Relaxed structures: PdHfO3

A uniaxial stress strained PdHfO3 along [0001]. Positive strain is tensile. The atoms and the rest of the lattice relaxed, so that the only stress is the imposed one.

PdHfO3 (R-3), +1% uniaxial strain along [0001], relaxed in PBE:
{"group": "R-3", "cell": {"a": 5.475, "c": 14.93}, "sites": [["Hf", "6c", 0, 0, 0.1472], ["O", "18f", 0.0157, 0.3103, 0.757], ["Pd", "6c", 0, 0, 0.3492]]}

PdHfO3 (R-3), +2% uniaxial strain along [0001], relaxed in PBE:
{"group": "R-3", "cell": {"a": 5.46, "c": 15.078}, "sites": [["Hf", "6c", 0, 0, 0.1473], ["O", "18f", 0.0154, 0.7053, 0.7572], ["Pd", "6c", 0, 0, 0.3485]]}

PdHfO3 (R-3), +3% uniaxial strain along [0001], relaxed in PBE:
{"group": "R-3", "cell": {"a": 5.445, "c": 15.226}, "sites": [["Hf", "6c", 0, 0, 0.1474], ["O", "18f", 0.015, 0.7052, 0.7575], ["Pd", "6c", 0, 0, 0.3479]]}

PdHfO3 (R-3), +3% uniaxial strain along [0001], other dimensions held, relaxed in PBE:
{"group": "R-3", "cell": {"a": 5.49, "c": 15.226}, "sites": [["Hf", "6c", 0, 0, 0.1478], ["O", "18f", 0.0171, 0.7067, 0.7577], ["Pd", "6c", 0, 0, 0.3482]]}
